Relaxed structures: Zr3Pd2Ni2P4

In Zr3Pd2Ni2P4, every Zr atom was replaced by Ti or Hf. Each began in the structure of Zr3Pd2Ni2P4, and the atoms and the lattice relaxed within its symmetry.

Zr3Pd2Ni2P4 (Pm), relaxed in r2SCAN (VASP):
{"group": "Pm", "cell": {"a": 6.461, "b": 3.768, "c": 7.143, "beta": 91.54}, "sites": [["Ni", "1a", 0.6111, 0, 0.7667], ["Ni", "1b", 0.3434, 0.5, 0.8815], ["P", "1a", 0.2477, 0, 0.7161], ["P", "1a", 0.7309, 0, 0.4663], ["P", "1b", 0.2162, 0.5, 0.1837], ["P", "1b", 0.7062, 0.5, 0.9245], ["Pd", "1a", 0.1184, 0, 0.3959], ["Pd", "1b", 0.8232, 0.5, 0.2656], ["Zr", "1a", 0.5027, 0, 0.1369], ["Zr", "1a", 0.997, 0, 0.9826], ["Zr", "1b", 0.4506, 0.5, 0.5149]]}

Zr3Pd2Ni2P4 (Pm), relaxed in PBEsol (VASP):
{"group": "Pm", "cell": {"a": 6.394, "b": 3.738, "c": 7.11, "beta": 91.45}, "sites": [["Ni", "1a", 0.6105, 0, 0.766], ["Ni", "1b", 0.3414, 0.5, 0.8812], ["P", "1a", 0.2455, 0, 0.7139], ["P", "1a", 0.7353, 0, 0.467], ["P", "1b", 0.2147, 0.5, 0.1847], ["P", "1b", 0.7056, 0.5, 0.9252], ["Pd", "1a", 0.1179, 0, 0.3948], ["Pd", "1b", 0.8252, 0.5, 0.2667], ["Zr", "1a", 0.5029, 0, 0.138], ["Zr", "1a", 0.9971, 0, 0.9843], ["Zr", "1b", 0.4512, 0.5, 0.5131]]}

Ti3Pd2Ni2P4 (Pm), relaxed in PBEsol (VASP):
{"group": "Pm", "cell": {"a": 6.115, "b": 3.6, "c": 6.965, "beta": 90.2}, "sites": [["Ni", "1a", 0.608, 0, 0.7665], ["Ni", "1b", 0.3465, 0.5, 0.8812], ["P", "1a", 0.2328, 0, 0.7149], ["P", "1a", 0.7196, 0, 0.464], ["P", "1b", 0.2251, 0.5, 0.1841], ["P", "1b", 0.7209, 0.5, 0.9254], ["Pd", "1a", 0.1179, 0, 0.3968], ["Pd", "1b", 0.8206, 0.5, 0.2609], ["Ti", "1a", 0.0053, 0, 0.993], ["Ti", "1a", 0.5057, 0, 0.1386], ["Ti", "1b", 0.4449, 0.5, 0.5094]]}

Hf3Pd2Ni2P4 (Pm), relaxed in PBEsol (VASP):
{"group": "Pm", "cell": {"a": 6.332, "b": 3.706, "c": 7.109, "beta": 91.17}, "sites": [["Hf", "1a", 0.5058, 0, 0.1379], ["Hf", "1a", 0.9994, 0, 0.9878], ["Hf", "1b", 0.448, 0.5, 0.5131], ["Ni", "1a", 0.6079, 0, 0.767], ["Ni", "1b", 0.3454, 0.5, 0.8811], ["P", "1a", 0.238, 0, 0.7128], ["P", "1a", 0.7304, 0, 0.468], ["P", "1b", 0.219, 0.5, 0.1834], ["P", "1b", 0.712, 0.5, 0.9246], ["Pd", "1a", 0.1185, 0, 0.3941], ["Pd", "1b", 0.823, 0.5, 0.2651]]}

Ti3Pd2Ni2P4 (Pm), held on the lattice of Zr3Pd2Ni2P4, relaxed in r2SCAN (VASP):
{"group": "Pm", "cell": {"a": 6.461, "b": 3.77, "c": 7.141, "beta": 91.56}, "sites": [["Ni", "1a", 0.604, 0, 0.7693], ["Ni", "1b", 0.352, 0.5, 0.8819], ["P", "1a", 0.2426, 0, 0.7189], ["P", "1a", 0.7029, 0, 0.4577], ["P", "1b", 0.2287, 0.5, 0.1827], ["P", "1b", 0.7146, 0.5, 0.9322], ["Pd", "1a", 0.1291, 0, 0.3888], ["Pd", "1b", 0.8174, 0.5, 0.2647], ["Ti", "1a", 0.0056, 0, 0.9893], ["Ti", "1a", 0.5045, 0, 0.1364], ["Ti", "1b", 0.4461, 0.5, 0.513]]}

Ti3Pd2Ni2P4 (Pm), held on the lattice of Zr3Pd2Ni2P4, relaxed in PBEsol (VASP):
{"group": "Pm", "cell": {"a": 6.394, "b": 3.739, "c": 7.11, "beta": 91.44}, "sites": [["Ni", "1a", 0.6048, 0, 0.7683], ["Ni", "1b", 0.3495, 0.5, 0.882], ["P", "1a", 0.2412, 0, 0.7166], ["P", "1a", 0.7101, 0, 0.4582], ["P", "1b", 0.2259, 0.5, 0.1841], ["P", "1b", 0.7136, 0.5, 0.9323], ["Pd", "1a", 0.1255, 0, 0.3895], ["Pd", "1b", 0.8196, 0.5, 0.2644], ["Ti", "1a", 0.0058, 0, 0.991], ["Ti", "1a", 0.5039, 0, 0.1376], ["Ti", "1b", 0.4476, 0.5, 0.5107]]}
